Relaxed structures: Ba2ZrSnO6

One point defect at a time was put into Ba2ZrSnO6: Sn vacancy; Zr vacancy. The perfect cell has 40 atoms. Its lattice was held, and the atoms relaxed.

A neutral Sn vacancy in Ba2ZrSnO6 (P4/mmm), 40-atom cell, spin-polarized, relaxed in PBE (VASP):
{"group": "I4/mmm", "cell": {"a": 11.878, "c": 8.462}, "sites": [["Ba", "16n", 0, 0.2398, 0.264], ["O", "4d", 0, 0.5, 0.25], ["O", "4e", 0, 0, 0.2372], ["O", "8f", 0.25, 0.25, 0.25], ["O", "8h", 0.1245, 0.1245, 0], ["O", "8h", 0.1321, 0.1321, 0.5], ["O", "16l", 0.1243, 0.3757, 0.5], ["Sn", "2a", 0, 0, 0], ["Sn", "4c", 0, 0.5, 0], ["Zr", "8h", 0.2472, 0.2472, 0]]}

A neutral Zr vacancy in Ba2ZrSnO6 (P4/mmm), 40-atom cell, spin-polarized, relaxed in PBE (VASP):
{"group": "I4/mmm", "cell": {"a": 11.878, "c": 8.462}, "sites": [["Ba", "16n", 0, 0.2402, 0.2649], ["O", "4d", 0, 0.5, 0.25], ["O", "4e", 0, 0, 0.2375], ["O", "8f", 0.25, 0.25, 0.25], ["O", "8h", 0.1251, 0.1251, 0], ["O", "8h", 0.1335, 0.1335, 0.5], ["O", "16l", 0.124, 0.3741, 0], ["Sn", "8h", 0.2461, 0.2461, 0], ["Zr", "2a", 0, 0, 0], ["Zr", "4c", 0, 0.5, 0]]}
